Crystal record: La3In3ZrTe8 (R-3m)

This crystal was derived from Y3In3ZrTe8 (R-3m) by replacing Y by La.

Method
The geometry is from r2SCAN (VASP, 450 eV cutoff) under symmetry constraints. Single-point runs followed with the hybrid HSE06 (VASP). Values from PBEsol (VASP) follow a separate relaxation.

Computing times, on virtual CPUs of a shared Intel Xeon server
Method | k-points | One run
r2SCAN (VASP) | 4×4×4 | 5.1 min on 8 CPUs
PBEsol (VASP) | 4×4×4 | 4.4 min on 4 CPUs
HSE06 (VASP) | 3×3×3 | 22 min on 16 CPUs
One run is the wall time to compute the 15-atom cell from scratch, at fixed geometry with those k-points, plus any analysis of its bands, orbitals and charges, which differs between methods.

Spin-orbit coupling is left out of the properties listed below, though the crystal holds Te.

Properties
Property | r2SCAN | HSE06 | PBEsol
Band gap (eV) | 0.07 | 0.19 | 0.00
Formation energy (eV/atom) | −1.199 | n/a | −0.959
Volume per atom (Å³) | 37.87 | n/a | 35.47
Bulk modulus (GPa) | 24 | n/a | 26
Shear modulus (GPa) | 18 | n/a | 19
Debye temperature from elasticity (K) | 175 | n/a | 179

The r2SCAN gap is so narrow that the bands may be crossed or inverted. mTASK in the program VASP has no result, as it failed a test of convergence.

Stability
At 0 K, the machine-learned potential PET-OMAD-S finds no imaginary vibration at the zone centre.

Structure
The crystal is trigonal (R-3m). Its primitive cell in POSCAR format:
La3In3ZrTe8
1.0
4.5199 2.6096 8.027
-4.5199 2.6096 8.027
0 -5.2191 8.027
La Zr In Te
3 1 3 8
Direct
0 0 0.5
0.5 0 0
0 0.5 0
0.5 0.5 0.5
0.5 0.5 0
0 0.5 0.5
0.5 0 0.5
0.2442 0.2442 0.2442
0.7558 0.7558 0.7558
0.7257 0.2667 0.7257
0.2743 0.7333 0.2743
0.7257 0.7257 0.2667
0.2743 0.2743 0.7333
0.2667 0.7257 0.7257
0.7333 0.2743 0.2743

La has 6 Te at 3.21 to 3.24 Å; Zr has 6 Te at 2.97 Å; In has 6 Te at 3.38 Å.